Relaxed structures: AgZnPO4

Biaxial strain was applied to AgZnPO4 in the (001) plane. Positive strain is tensile. Indices refer to the conventional cell of the ordered crystal (I-4). The atoms and the rest of the lattice relaxed, so that the only stress is the imposed one.

AgZnPO4 (I-4), relaxed in PBEsol+U (our DFT code):
{"group": "I-4", "cell": {"a": 5.106, "c": 7.547}, "sites": [["Ag", "2a", 0, 0, 0], ["O", "8g", 0.1431, 0.2922, 0.6353], ["P", "2d", 0, 0.5, 0.75], ["Zn", "2b", 0, 0, 0.5]]}

AgZnPO4 (I-4), relaxed in r2SCAN+D3(BJ) (our DFT code):
{"group": "I-4", "cell": {"a": 5.123, "c": 7.468}, "sites": [["Ag", "2a", 0, 0, 0], ["O", "8g", 0.1386, 0.2922, 0.6349], ["P", "2d", 0, 0.5, 0.75], ["Zn", "2b", 0, 0, 0.5]]}

AgZnPO4 (I-4), relaxed in MS0 (VASP):
{"group": "I-4", "cell": {"a": 5.158, "c": 7.558}, "sites": [["Ag", "2a", 0, 0, 0], ["O", "8g", 0.136, 0.2934, 0.6352], ["P", "2d", 0, 0.5, 0.75], ["Zn", "2b", 0, 0, 0.5]]}

AgZnPO4 (I-4), relaxed in revM06 (VASP):
{"group": "I-4", "cell": {"a": 5.162, "c": 7.5}, "sites": [["Ag", "2a", 0, 0, 0], ["O", "8g", 0.1337, 0.2941, 0.6359], ["P", "2d", 0, 0.5, 0.75], ["Zn", "2b", 0, 0, 0.5]]}

AgZnPO4 (I-4), -1.6% biaxial strain in the (001) plane, relaxed in r2SCAN (our DFT code):
{"group": "I-4", "cell": {"a": 5.058, "c": 7.71}, "sites": [["Ag", "2a", 0, 0, 0], ["O", "8g", 0.1393, 0.2897, 0.6377], ["P", "2d", 0, 0.5, 0.75], ["Zn", "2b", 0, 0, 0.5]]}

AgZnPO4 (I-4), -1.6% biaxial strain in the (001) plane, relaxed in PBEsol (VASP):
{"group": "I-4", "cell": {"a": 5.027, "c": 7.721}, "sites": [["Ag", "2a", 0, 0, 0], ["O", "8g", 0.1454, 0.2896, 0.6375], ["P", "2d", 0, 0.5, 0.75], ["Zn", "2b", 0, 0, 0.5]]}

AgZnPO4 (I-4), -1.6% biaxial strain in the (001) plane, relaxed in PBEsol+U (our DFT code):
{"group": "I-4", "cell": {"a": 5.024, "c": 7.739}, "sites": [["Ag", "2a", 0, 0, 0], ["O", "8g", 0.1455, 0.2895, 0.6378], ["P", "2d", 0, 0.5, 0.75], ["Zn", "2b", 0, 0, 0.5]]}

AgZnPO4 (I-4), -1.6% biaxial strain in the (001) plane, relaxed in r2SCAN+D3(BJ) (our DFT code):
{"group": "I-4", "cell": {"a": 5.041, "c": 7.671}, "sites": [["Ag", "2a", 0, 0, 0], ["O", "8g", 0.1409, 0.2894, 0.6377], ["P", "2d", 0, 0.5, 0.75], ["Zn", "2b", 0, 0, 0.5]]}

AgZnPO4 (I-4), -1.6% biaxial strain in the (001) plane, relaxed in MS0 (VASP):
{"group": "I-4", "cell": {"a": 5.075, "c": 7.754}, "sites": [["Ag", "2a", 0, 0, 0], ["O", "8g", 0.1384, 0.2908, 0.6378], ["P", "2d", 0, 0.5, 0.75], ["Zn", "2b", 0, 0, 0.5]]}

AgZnPO4 (I-4), -1.6% biaxial strain in the (001) plane, relaxed in HSE06 (our DFT code):
{"group": "I-4", "cell": {"a": 5.075, "c": 7.785}, "sites": [["Ag", "2a", 0, 0, 0], ["O", "8g", 0.1366, 0.2906, 0.6381], ["P", "2d", 0, 0.5, 0.75], ["Zn", "2b", 0, 0, 0.5]]}

AgZnPO4 (I-4), -1.6% biaxial strain in the (001) plane, relaxed in revM06 (VASP):
{"group": "I-4", "cell": {"a": 5.079, "c": 7.698}, "sites": [["Ag", "2a", 0, 0, 0], ["O", "8g", 0.136, 0.2915, 0.6385], ["P", "2d", 0, 0.5, 0.75], ["Zn", "2b", 0, 0, 0.5]]}

AgZnPO4 (I-4), -0.8% biaxial strain in the (001) plane, relaxed in r2SCAN (our DFT code):
{"group": "I-4", "cell": {"a": 5.1, "c": 7.612}, "sites": [["Ag", "2a", 0, 0, 0], ["O", "8g", 0.1382, 0.291, 0.6364], ["P", "2d", 0, 0.5, 0.75], ["Zn", "2b", 0, 0, 0.5]]}

AgZnPO4 (I-4), -0.8% biaxial strain in the (001) plane, relaxed in PBEsol (VASP):
{"group": "I-4", "cell": {"a": 5.067, "c": 7.623}, "sites": [["Ag", "2a", 0, 0, 0], ["O", "8g", 0.1442, 0.291, 0.6362], ["P", "2d", 0, 0.5, 0.75], ["Zn", "2b", 0, 0, 0.5]]}

AgZnPO4 (I-4), -0.8% biaxial strain in the (001) plane, relaxed in PBEsol+U (our DFT code):
{"group": "I-4", "cell": {"a": 5.065, "c": 7.644}, "sites": [["Ag", "2a", 0, 0, 0], ["O", "8g", 0.1443, 0.2909, 0.6366], ["P", "2d", 0, 0.5, 0.75], ["Zn", "2b", 0, 0, 0.5]]}

AgZnPO4 (I-4), -0.8% biaxial strain in the (001) plane, relaxed in r2SCAN+D3(BJ) (our DFT code):
{"group": "I-4", "cell": {"a": 5.082, "c": 7.571}, "sites": [["Ag", "2a", 0, 0, 0], ["O", "8g", 0.1398, 0.2908, 0.6364], ["P", "2d", 0, 0.5, 0.75], ["Zn", "2b", 0, 0, 0.5]]}

AgZnPO4 (I-4), -0.8% biaxial strain in the (001) plane, relaxed in MS0 (VASP):
{"group": "I-4", "cell": {"a": 5.116, "c": 7.647}, "sites": [["Ag", "2a", 0, 0, 0], ["O", "8g", 0.1373, 0.2922, 0.6365], ["P", "2d", 0, 0.5, 0.75], ["Zn", "2b", 0, 0, 0.5]]}

AgZnPO4 (I-4), -0.8% biaxial strain in the (001) plane, relaxed in HSE06 (our DFT code):
{"group": "I-4", "cell": {"a": 5.116, "c": 7.697}, "sites": [["Ag", "2a", 0, 0, 0], ["O", "8g", 0.1353, 0.2919, 0.637], ["P", "2d", 0, 0.5, 0.75], ["Zn", "2b", 0, 0, 0.5]]}

AgZnPO4 (I-4), -0.8% biaxial strain in the (001) plane, relaxed in revM06 (VASP):
{"group": "I-4", "cell": {"a": 5.12, "c": 7.6}, "sites": [["Ag", "2a", 0, 0, 0], ["O", "8g", 0.1348, 0.2928, 0.6372], ["P", "2d", 0, 0.5, 0.75], ["Zn", "2b", 0, 0, 0.5]]}

AgZnPO4 (I-4), +0.8% biaxial strain in the (001) plane, relaxed in r2SCAN (our DFT code):
{"group": "I-4", "cell": {"a": 5.182, "c": 7.412}, "sites": [["Ag", "2a", 0, 0, 0], ["O", "8g", 0.1359, 0.2937, 0.6336], ["P", "2d", 0, 0.5, 0.75], ["Zn", "2b", 0, 0, 0.5]]}

AgZnPO4 (I-4), +0.8% biaxial strain in the (001) plane, relaxed in PBEsol (VASP):
{"group": "I-4", "cell": {"a": 5.149, "c": 7.425}, "sites": [["Ag", "2a", 0, 0, 0], ["O", "8g", 0.1419, 0.2936, 0.6335], ["P", "2d", 0, 0.5, 0.75], ["Zn", "2b", 0, 0, 0.5]]}

AgZnPO4 (I-4), +0.8% biaxial strain in the (001) plane, relaxed in PBEsol+U (our DFT code):
{"group": "I-4", "cell": {"a": 5.146, "c": 7.449}, "sites": [["Ag", "2a", 0, 0, 0], ["O", "8g", 0.1419, 0.2935, 0.6339], ["P", "2d", 0, 0.5, 0.75], ["Zn", "2b", 0, 0, 0.5]]}

AgZnPO4 (I-4), +0.8% biaxial strain in the (001) plane, relaxed in r2SCAN+D3(BJ) (our DFT code):
{"group": "I-4", "cell": {"a": 5.164, "c": 7.365}, "sites": [["Ag", "2a", 0, 0, 0], ["O", "8g", 0.1376, 0.2935, 0.6335], ["P", "2d", 0, 0.5, 0.75], ["Zn", "2b", 0, 0, 0.5]]}

AgZnPO4 (I-4), +0.8% biaxial strain in the (001) plane, relaxed in MS0 (VASP):
{"group": "I-4", "cell": {"a": 5.199, "c": 7.47}, "sites": [["Ag", "2a", 0, 0, 0], ["O", "8g", 0.1348, 0.2946, 0.634], ["P", "2d", 0, 0.5, 0.75], ["Zn", "2b", 0, 0, 0.5]]}

AgZnPO4 (I-4), +0.8% biaxial strain in the (001) plane, relaxed in HSE06 (our DFT code):
{"group": "I-4", "cell": {"a": 5.199, "c": 7.518}, "sites": [["Ag", "2a", 0, 0, 0], ["O", "8g", 0.1326, 0.2942, 0.6347], ["P", "2d", 0, 0.5, 0.75], ["Zn", "2b", 0, 0, 0.5]]}

AgZnPO4 (I-4), +0.8% biaxial strain in the (001) plane, relaxed in revM06 (VASP):
{"group": "I-4", "cell": {"a": 5.203, "c": 7.399}, "sites": [["Ag", "2a", 0, 0, 0], ["O", "8g", 0.1326, 0.2954, 0.6345], ["P", "2d", 0, 0.5, 0.75], ["Zn", "2b", 0, 0, 0.5]]}

AgZnPO4 (I-4), +1.6% biaxial strain in the (001) plane, relaxed in r2SCAN (our DFT code):
{"group": "I-4", "cell": {"a": 5.223, "c": 7.31}, "sites": [["Ag", "2a", 0, 0, 0], ["O", "8g", 0.1348, 0.295, 0.6322], ["P", "2d", 0, 0.5, 0.75], ["Zn", "2b", 0, 0, 0.5]]}

AgZnPO4 (I-4), +1.6% biaxial strain in the (001) plane, relaxed in PBEsol (VASP):
{"group": "I-4", "cell": {"a": 5.19, "c": 7.322}, "sites": [["Ag", "2a", 0, 0, 0], ["O", "8g", 0.1408, 0.295, 0.632], ["P", "2d", 0, 0.5, 0.75], ["Zn", "2b", 0, 0, 0.5]]}

AgZnPO4 (I-4), +1.6% biaxial strain in the (001) plane, relaxed in PBEsol+U (our DFT code):
{"group": "I-4", "cell": {"a": 5.187, "c": 7.348}, "sites": [["Ag", "2a", 0, 0, 0], ["O", "8g", 0.1408, 0.2948, 0.6325], ["P", "2d", 0, 0.5, 0.75], ["Zn", "2b", 0, 0, 0.5]]}

AgZnPO4 (I-4), +1.6% biaxial strain in the (001) plane, relaxed in r2SCAN+D3(BJ) (our DFT code):
{"group": "I-4", "cell": {"a": 5.205, "c": 7.259}, "sites": [["Ag", "2a", 0, 0, 0], ["O", "8g", 0.1365, 0.2949, 0.6319], ["P", "2d", 0, 0.5, 0.75], ["Zn", "2b", 0, 0, 0.5]]}

AgZnPO4 (I-4), +1.6% biaxial strain in the (001) plane, relaxed in MS0 (VASP):
{"group": "I-4", "cell": {"a": 5.24, "c": 7.378}, "sites": [["Ag", "2a", 0, 0, 0], ["O", "8g", 0.1335, 0.2958, 0.6327], ["P", "2d", 0, 0.5, 0.75], ["Zn", "2b", 0, 0, 0.5]]}

AgZnPO4 (I-4), +1.6% biaxial strain in the (001) plane, relaxed in HSE06 (our DFT code):
{"group": "I-4", "cell": {"a": 5.24, "c": 7.428}, "sites": [["Ag", "2a", 0, 0, 0], ["O", "8g", 0.1313, 0.2953, 0.6334], ["P", "2d", 0, 0.5, 0.75], ["Zn", "2b", 0, 0, 0.5]]}

AgZnPO4 (I-4), +1.6% biaxial strain in the (001) plane, relaxed in revM06 (VASP):
{"group": "I-4", "cell": {"a": 5.244, "c": 7.299}, "sites": [["Ag", "2a", 0, 0, 0], ["O", "8g", 0.1315, 0.2966, 0.6331], ["P", "2d", 0, 0.5, 0.75], ["Zn", "2b", 0, 0, 0.5]]}

AgZnPO4 (I-4), +1.6% biaxial strain in the (001) plane, other dimensions held, relaxed in r2SCAN (our DFT code):
{"group": "I-4", "cell": {"a": 5.223, "c": 7.513}, "sites": [["Ag", "2a", 0, 0, 0], ["O", "8g", 0.1321, 0.2939, 0.6341], ["P", "2d", 0, 0.5, 0.75], ["Zn", "2b", 0, 0, 0.5]]}

AgZnPO4 (I-4), +1.6% biaxial strain in the (001) plane, other dimensions held, relaxed in PBEsol (VASP):
{"group": "I-4", "cell": {"a": 5.19, "c": 7.526}, "sites": [["Ag", "2a", 0, 0, 0], ["O", "8g", 0.1382, 0.2941, 0.6337], ["P", "2d", 0, 0.5, 0.75], ["Zn", "2b", 0, 0, 0.5]]}

AgZnPO4 (I-4), +1.6% biaxial strain in the (001) plane, other dimensions held, relaxed in PBEsol+U (our DFT code):
{"group": "I-4", "cell": {"a": 5.187, "c": 7.548}, "sites": [["Ag", "2a", 0, 0, 0], ["O", "8g", 0.1383, 0.294, 0.6342], ["P", "2d", 0, 0.5, 0.75], ["Zn", "2b", 0, 0, 0.5]]}

AgZnPO4 (I-4), +1.6% biaxial strain in the (001) plane, other dimensions held, relaxed in r2SCAN+D3(BJ) (our DFT code):
{"group": "I-4", "cell": {"a": 5.205, "c": 7.47}, "sites": [["Ag", "2a", 0, 0, 0], ["O", "8g", 0.1338, 0.2938, 0.6339], ["P", "2d", 0, 0.5, 0.75], ["Zn", "2b", 0, 0, 0.5]]}

AgZnPO4 (I-4), +1.6% biaxial strain in the (001) plane, other dimensions held, relaxed in MS0 (VASP):
{"group": "I-4", "cell": {"a": 5.24, "c": 7.559}, "sites": [["Ag", "2a", 0, 0, 0], ["O", "8g", 0.1312, 0.2949, 0.6344], ["P", "2d", 0, 0.5, 0.75], ["Zn", "2b", 0, 0, 0.5]]}

AgZnPO4 (I-4), +1.6% biaxial strain in the (001) plane, other dimensions held, relaxed in HSE06 (our DFT code):
{"group": "I-4", "cell": {"a": 5.24, "c": 7.609}, "sites": [["Ag", "2a", 0, 0, 0], ["O", "8g", 0.1288, 0.2943, 0.6351], ["P", "2d", 0, 0.5, 0.75], ["Zn", "2b", 0, 0, 0.5]]}

AgZnPO4 (I-4), +1.6% biaxial strain in the (001) plane, other dimensions held, relaxed in revM06 (VASP):
{"group": "I-4", "cell": {"a": 5.244, "c": 7.501}, "sites": [["Ag", "2a", 0, 0, 0], ["O", "8g", 0.1287, 0.2955, 0.6349], ["P", "2d", 0, 0.5, 0.75], ["Zn", "2b", 0, 0, 0.5]]}
